Orthorhombic FeCoGeO4 from first principles

The starting structure is that of MnZnGeO4 (Pnma), with Zn replaced by Co, and Mn replaced by Fe.

Method
VASP relaxed the atoms and the lattice in PBE+U, with PBE PAW potentials (O, Fe_pv, Co, Ge_d), a 520 eV cutoff, Gaussian smearing of 0.05 eV, U = 5.3 eV on Fe d, U = 3.32 eV on Co d and 2×4×5 k-points along the computed cell's own vectors. r2SCAN was run once at that geometry, with no U, from the same starting spins. The spins are collinear and spin–orbit coupling is left out, so no moment has an orbital part. An atom's moment is the part within a sphere round it, so the atoms' moments needn't add up to the cell's. In a test, such moments on V to Ni lay typically 0.2 to 0.4 μB from measured ordered moments. In a test, a search of spin orders like the one below ended with antiparallel spins for three in four known antiferromagnets, and with parallel ones for seven in eight ferromagnets.

Computing times, on virtual CPUs of a shared server
Method | k-points | Work | Runs | Total CPU time
PBE+U (VASP) | 2×4×5 | 1 cell of 28 atoms, relaxed | 7 | 34 h
r2SCAN (VASP) | 2×4×5 | 1 cell of 28 atoms, fixed geometry | 1 | 15 h
A total includes any relaxation, mostly from another method's geometry, and further runs for band edges, spin states, other properties or references, whose cells and meshes can differ.

The PBE+U formation energy is against the pure elements, each relaxed by the same method but with no U on Fe or Co. It includes the fitted corrections of Wang et al. (2021) that the Materials Project uses: −0.687 eV for each O, −2.256 eV for each Fe and −1.638 eV for each Co. In a test on known compounds, such values lay typically 0.05 eV per atom from measured enthalpies, and over 0.18 in one case of ten. It doesn't show whether the crystal is stable against other compounds.

Results
Property | Method and value
Net spin moment of the 28-atom cell | PBE+U gives 0.00 μB, r2SCAN gives 0.00 μB
Formation energy | PBE+U gives −1.756 eV/atom
Volume | PBE+U gives 11.74 Å³ per atom

In PBE+U the state given has antiparallel spins that cancel, and a gap at the computed k-points. Its spins started with sizes of 5 μB on Fe and 4 μB on Co. The crystal was first relaxed from a start with parallel spins, and two other patterns of signs were then tried at that geometry. The lower lay 19 meV per atom of Co or Fe below the first state, so it was relaxed in its turn and is the one given. The first had parallel spins, with a net moment of 28.00 μB for this cell. An order that wasn't tried may lie lower. The relaxation kept the symmetry of the atoms and their starting spins. Any distortions of under 0.02 Å were then averaged out.

Structure
The crystal is orthorhombic (Pnma). Its 28-atom cell in fractional coordinates:
a, b, c = 10.665, 6.178, 4.99 Å; α, β, γ = 90°, 90°, 90°
O 0.1635 0.5226 0.7287
O 0.6635 0.9774 0.7713
O 0.8365 0.0226 0.2713
O 0.3365 0.4774 0.2287
O 0.8365 0.4774 0.2713
O 0.3365 0.0226 0.2287
O 0.1635 0.9774 0.7287
O 0.6635 0.5226 0.7713
O 0.0895 0.75 0.2111
O 0.5895 0.75 0.2889
O 0.9105 0.25 0.7889
O 0.4105 0.25 0.7111
O 0.4425 0.75 0.7692
O 0.9425 0.75 0.7308
O 0.5575 0.25 0.2308
O 0.0575 0.25 0.2692
Fe 0.2762 0.75 0.0093
Fe 0.7762 0.75 0.4907
Fe 0.7238 0.25 0.9907
Fe 0.2238 0.25 0.5093
Co 0 0.5 0
Co 0.5 0 0.5
Co 0 0 0
Co 0.5 0.5 0.5
Ge 0.0932 0.75 0.5652
Ge 0.5932 0.75 0.9348
Ge 0.9068 0.25 0.4348
Ge 0.4068 0.25 0.0652

Spin moments in μB, in the same order of atoms:
PBE+U: 0.03 −0.03 0.03 −0.03 0.03 −0.03 0.03 −0.03 0.08 −0.08 0.08 −0.08 −0.05 0.05 −0.05 0.05 3.75 −3.75 3.75 −3.75 2.72 −2.72 2.72 −2.72 0.00 0.00 0.00 0.00
r2SCAN: 0.02 −0.02 0.02 −0.02 0.02 −0.02 0.02 −0.02 0.11 −0.11 0.11 −0.11 −0.04 0.04 −0.04 0.04 3.67 −3.67 3.67 −3.67 2.65 −2.65 2.65 −2.65 0.00 0.00 0.00 0.00